Relaxed structures: In4AlPAs4

Films of In4AlPAs4 with (11-20) faces were cut to different thicknesses. Each has the bulk's composition, and bare surfaces. Indices refer to the conventional cell of the ordered crystal (R3m). The in-plane lattice was held at the bulk's, and all atoms relaxed.

The (11-20) surface of In4AlPAs4 (R3m), 4.3 Å film, relaxed in PBE (VASP):
20
Lattice="17.6546 0.0004 0 -1.0366 7.3353 0 0 0 15.1388" pbc="T T F"
As 10.062 4.958 6.144
As 14.279 0.663 6.179
As 2.743 6.427 6.156
P 6.934 2.02 6.331
As 17.135 3.453 6.407
In 12.386 5.702 7.202
In 5.066 7.122 7.245
Al 16.396 1.257 7.273
In 9.213 2.702 7.262
In 1.86 4.207 7.309
In 2.378 0.539 7.829
In 12.905 2.035 7.937
In 5.584 3.454 7.894
Al 15.878 4.925 7.866
In 8.694 6.37 7.877
As 16.616 7.121 8.732
P 6.415 5.688 8.808
As 10.58 1.29 8.995
As 3.261 2.76 8.983
As 13.761 4.331 8.96

The (11-20) surface of In4AlPAs4 (R3m), 6.4 Å film, relaxed in PBE (VASP):
30
Lattice="17.6546 0.0004 0 -1.0366 7.3353 0 0 0 17.2776" pbc="T T F"
As 14.177 0.826 6.197
As 9.842 5.192 6.178
As 2.552 6.632 6.19
P 6.767 2.183 6.322
As 16.953 3.606 6.415
In 9.206 2.71 6.831
In 12.37 5.702 6.807
In 1.851 4.173 6.864
In 5.071 7.115 6.884
Al 16.433 1.268 7.032
In 2.711 0.141 8.639
As 10.601 1.311 8.639
In 13.287 1.667 8.639
As 3.274 2.769 8.639
In 5.953 3.119 8.639
As 13.734 4.311 8.639
Al 16.225 4.554 8.639
P 6.379 5.711 8.639
In 8.989 6.013 8.639
As 16.618 7.122 8.639
Al 16.433 1.268 10.245
In 9.206 2.71 10.446
In 1.851 4.173 10.413
In 5.071 7.115 10.394
In 12.37 5.702 10.471
As 16.953 3.606 10.863
P 6.767 2.183 10.955
As 14.177 0.826 11.08
As 9.842 5.192 11.099
As 2.552 6.632 11.087

The (11-20) surface of In4AlPAs4 (R3m), 8.6 Å film, relaxed in PBE (VASP):
40
Lattice="17.6546 0.0004 0 -1.0366 7.3353 0 0 0 19.4164" pbc="T T F"
As 14.186 0.817 6.148
As 9.883 5.172 6.106
As 2.567 6.615 6.127
P 6.736 2.188 6.323
As 16.963 3.606 6.47
In 9.143 2.768 6.936
In 12.357 5.741 6.915
In 1.828 4.235 7.019
In 5.016 7.157 7.014
Al 16.371 1.302 7.156
In 2.615 0.239 8.436
In 13.153 1.758 8.442
In 8.922 6.109 8.436
In 5.871 3.201 8.535
Al 16.175 4.635 8.593
As 10.512 1.374 8.704
As 3.218 2.821 8.747
As 13.704 4.353 8.718
P 6.354 5.759 8.691
As 16.57 7.174 8.715
As 14.222 0.686 10.698
P 6.872 2.091 10.725
As 17.089 3.507 10.701
As 9.994 5.041 10.713
As 2.7 6.489 10.669
Al 16.693 0.967 10.823
In 5.353 6.868 10.882
In 9.441 2.441 10.98
In 2.097 3.907 10.98
In 12.634 5.426 10.974
Al 15.853 4.97 12.261
In 2.346 0.567 12.397
In 5.534 3.489 12.402
In 12.875 2.073 12.501
In 8.625 6.435 12.481
As 16.445 7.274 12.946
P 6.218 5.856 13.093
As 10.401 1.505 13.31
As 3.085 2.947 13.289
As 13.668 4.484 13.268
